Relaxed structures: Mg2Cd3Te5

A uniaxial stress strained Mg2Cd3Te5 along [100]. Positive strain is tensile. Indices refer to the conventional cell of the ordered crystal (I-4m2). On the cubic axes of the simpler crystal in which Mg and Cd aren't told apart, [100] is of the type <110>. The atoms and the rest of the lattice relaxed, so that the only stress is the imposed one.

Mg2Cd3Te5 (I-4m2), relaxed in WC (SIESTA):
{"group": "I-4m2", "cell": {"a": 4.588, "c": 32.01}, "sites": [["Cd", "2a", 0, 0, 0], ["Cd", "4e", 0, 0, 0.1996], ["Mg", "4e", 0, 0, 0.4001], ["Te", "2d", 0, 0.5, 0.75], ["Te", "4f", 0, 0.5, 0.1494], ["Te", "4f", 0, 0.5, 0.5503]]}

Mg2Cd3Te5 (I-4m2), +0.8% uniaxial strain along [100], relaxed in r2SCAN (our DFT code):
{"group": "Imm2", "cell": {"a": 4.622, "b": 4.659, "c": 32.271}, "sites": [["Cd", "2b", 0, 0.5, 0.0002], ["Cd", "2b", 0, 0.5, 0.1995], ["Cd", "2b", 0, 0.5, 0.8009], ["Mg", "2b", 0, 0.5, 0.4005], ["Mg", "2b", 0, 0.5, 0.5998], ["Te", "2a", 0, 0, 0.0508], ["Te", "2a", 0, 0, 0.2498], ["Te", "2a", 0, 0, 0.4489], ["Te", "2a", 0, 0, 0.6481], ["Te", "2a", 0, 0, 0.8515]]}

Mg2Cd3Te5 (I-4m2), +0.8% uniaxial strain along [100], relaxed in PBEsol (our DFT code):
{"group": "Imm2", "cell": {"a": 4.588, "b": 4.625, "c": 31.976}, "sites": [["Cd", "2b", 0, 0.5, 0.0002], ["Cd", "2b", 0, 0.5, 0.1998], ["Cd", "2b", 0, 0.5, 0.8006], ["Mg", "2b", 0, 0.5, 0.4004], ["Mg", "2b", 0, 0.5, 0.5999], ["Te", "2a", 0, 0, 0.0505], ["Te", "2a", 0, 0, 0.2498], ["Te", "2a", 0, 0, 0.4492], ["Te", "2a", 0, 0, 0.6488], ["Te", "2a", 0, 0, 0.8509]]}

Mg2Cd3Te5 (I-4m2), +0.8% uniaxial strain along [100], relaxed in WC (SIESTA):
{"group": "Imm2", "cell": {"a": 4.589, "b": 4.625, "c": 31.81}, "sites": [["Cd", "2a", 0, 0, 0.0002], ["Cd", "2a", 0, 0, 0.1998], ["Cd", "2a", 0, 0, 0.8005], ["Mg", "2a", 0, 0, 0.4003], ["Mg", "2a", 0, 0, 0.6], ["Te", "2b", 0, 0.5, 0.0502], ["Te", "2b", 0, 0.5, 0.2499], ["Te", "2b", 0, 0.5, 0.4495], ["Te", "2b", 0, 0.5, 0.6492], ["Te", "2b", 0, 0.5, 0.8505]]}

Mg2Cd3Te5 (I-4m2), +1.6% uniaxial strain along [100], relaxed in r2SCAN (our DFT code):
{"group": "Imm2", "cell": {"a": 4.622, "b": 4.696, "c": 32.09}, "sites": [["Cd", "2b", 0, 0.5, 0.0003], ["Cd", "2b", 0, 0.5, 0.1996], ["Cd", "2b", 0, 0.5, 0.8011], ["Mg", "2b", 0, 0.5, 0.4007], ["Mg", "2b", 0, 0.5, 0.5999], ["Te", "2a", 0, 0, 0.0507], ["Te", "2a", 0, 0, 0.2497], ["Te", "2a", 0, 0, 0.4487], ["Te", "2a", 0, 0, 0.648], ["Te", "2a", 0, 0, 0.8514]]}

Mg2Cd3Te5 (I-4m2), +1.6% uniaxial strain along [100], relaxed in PBEsol (our DFT code):
{"group": "Imm2", "cell": {"a": 4.588, "b": 4.662, "c": 31.792}, "sites": [["Cd", "2b", 0, 0.5, 0.0003], ["Cd", "2b", 0, 0.5, 0.1999], ["Cd", "2b", 0, 0.5, 0.8008], ["Mg", "2b", 0, 0.5, 0.4005], ["Mg", "2b", 0, 0.5, 0.6001], ["Te", "2a", 0, 0, 0.0503], ["Te", "2a", 0, 0, 0.2497], ["Te", "2a", 0, 0, 0.449], ["Te", "2a", 0, 0, 0.6486], ["Te", "2a", 0, 0, 0.8507]]}

Mg2Cd3Te5 (I-4m2), +1.6% uniaxial strain along [100], relaxed in WC (SIESTA):
{"group": "Imm2", "cell": {"a": 4.59, "b": 4.662, "c": 31.601}, "sites": [["Cd", "2a", 0, 0, 0.0003], ["Cd", "2a", 0, 0, 0.2], ["Cd", "2a", 0, 0, 0.8007], ["Mg", "2a", 0, 0, 0.4005], ["Mg", "2a", 0, 0, 0.6002], ["Te", "2b", 0, 0.5, 0.05], ["Te", "2b", 0, 0.5, 0.2497], ["Te", "2b", 0, 0.5, 0.4493], ["Te", "2b", 0, 0.5, 0.649], ["Te", "2b", 0, 0.5, 0.8503]]}

Mg2Cd3Te5 (I-4m2), +2.4% uniaxial strain along [100], relaxed in r2SCAN (our DFT code):
{"group": "Imm2", "cell": {"a": 4.623, "b": 4.733, "c": 31.902}, "sites": [["Cd", "2b", 0, 0.5, 0.0005], ["Cd", "2b", 0, 0.5, 0.1997], ["Cd", "2b", 0, 0.5, 0.8012], ["Mg", "2b", 0, 0.5, 0.4008], ["Mg", "2b", 0, 0.5, 0.6001], ["Te", "2a", 0, 0, 0.0506], ["Te", "2a", 0, 0, 0.2495], ["Te", "2a", 0, 0, 0.4485], ["Te", "2a", 0, 0, 0.6478], ["Te", "2a", 0, 0, 0.8513]]}

Mg2Cd3Te5 (I-4m2), +2.4% uniaxial strain along [100], relaxed in PBEsol (our DFT code):
{"group": "Imm2", "cell": {"a": 4.588, "b": 4.698, "c": 31.603}, "sites": [["Cd", "2b", 0, 0.5, 0.0005], ["Cd", "2b", 0, 0.5, 0.2001], ["Cd", "2b", 0, 0.5, 0.801], ["Mg", "2b", 0, 0.5, 0.4007], ["Mg", "2b", 0, 0.5, 0.6002], ["Te", "2a", 0, 0, 0.0502], ["Te", "2a", 0, 0, 0.2495], ["Te", "2a", 0, 0, 0.4488], ["Te", "2a", 0, 0, 0.6484], ["Te", "2a", 0, 0, 0.8506]]}

Mg2Cd3Te5 (I-4m2), +2.4% uniaxial strain along [100], relaxed in r2SCAN+D4 (our DFT code):
{"group": "Imm2", "cell": {"a": 4.606, "b": 4.714, "c": 31.746}, "sites": [["Cd", "2b", 0, 0.5, 0.0005], ["Cd", "2b", 0, 0.5, 0.1997], ["Cd", "2b", 0, 0.5, 0.8013], ["Mg", "2b", 0, 0.5, 0.4008], ["Mg", "2b", 0, 0.5, 0.6001], ["Te", "2a", 0, 0, 0.0506], ["Te", "2a", 0, 0, 0.2495], ["Te", "2a", 0, 0, 0.4484], ["Te", "2a", 0, 0, 0.6477], ["Te", "2a", 0, 0, 0.8513]]}

Mg2Cd3Te5 (I-4m2), +2.4% uniaxial strain along [100], relaxed in WC (SIESTA):
{"group": "Imm2", "cell": {"a": 4.591, "b": 4.698, "c": 31.386}, "sites": [["Cd", "2b", 0, 0.5, 0.0005], ["Cd", "2b", 0, 0.5, 0.2001], ["Cd", "2b", 0, 0.5, 0.8009], ["Mg", "2b", 0, 0.5, 0.4006], ["Mg", "2b", 0, 0.5, 0.6003], ["Te", "2a", 0, 0, 0.0498], ["Te", "2a", 0, 0, 0.2495], ["Te", "2a", 0, 0, 0.4491], ["Te", "2a", 0, 0, 0.6488], ["Te", "2a", 0, 0, 0.8502]]}

Mg2Cd3Te5 (I-4m2), +2.4% uniaxial strain along [100], other dimensions held, relaxed in r2SCAN (our DFT code):
{"group": "Imm2", "cell": {"a": 4.622, "b": 4.733, "c": 32.455}, "sites": [["Cd", "2a", 0, 0, 0.0004], ["Cd", "2a", 0, 0, 0.1998], ["Cd", "2a", 0, 0, 0.8011], ["Mg", "2a", 0, 0, 0.4008], ["Mg", "2a", 0, 0, 0.6001], ["Te", "2b", 0, 0.5, 0.0505], ["Te", "2b", 0, 0.5, 0.2496], ["Te", "2b", 0, 0.5, 0.4486], ["Te", "2b", 0, 0.5, 0.6479], ["Te", "2b", 0, 0.5, 0.8512]]}

Mg2Cd3Te5 (I-4m2), +2.4% uniaxial strain along [100], other dimensions held, relaxed in PBEsol (our DFT code):
{"group": "Imm2", "cell": {"a": 4.588, "b": 4.698, "c": 32.156}, "sites": [["Cd", "2a", 0, 0, 0.0005], ["Cd", "2a", 0, 0, 0.2001], ["Cd", "2a", 0, 0, 0.8008], ["Mg", "2a", 0, 0, 0.4006], ["Mg", "2a", 0, 0, 0.6002], ["Te", "2b", 0, 0.5, 0.0501], ["Te", "2b", 0, 0.5, 0.2496], ["Te", "2b", 0, 0.5, 0.449], ["Te", "2b", 0, 0.5, 0.6486], ["Te", "2b", 0, 0.5, 0.8505]]}

Mg2Cd3Te5 (I-4m2), +2.4% uniaxial strain along [100], other dimensions held, relaxed in WC (SIESTA):
{"group": "Imm2", "cell": {"a": 4.588, "b": 4.698, "c": 32.015}, "sites": [["Cd", "2b", 0, 0.5, 0.0005], ["Cd", "2b", 0, 0.5, 0.2002], ["Cd", "2b", 0, 0.5, 0.8008], ["Mg", "2b", 0, 0.5, 0.4006], ["Mg", "2b", 0, 0.5, 0.6003], ["Te", "2a", 0, 0, 0.0498], ["Te", "2a", 0, 0, 0.2495], ["Te", "2a", 0, 0, 0.4493], ["Te", "2a", 0, 0, 0.649], ["Te", "2a", 0, 0, 0.85]]}
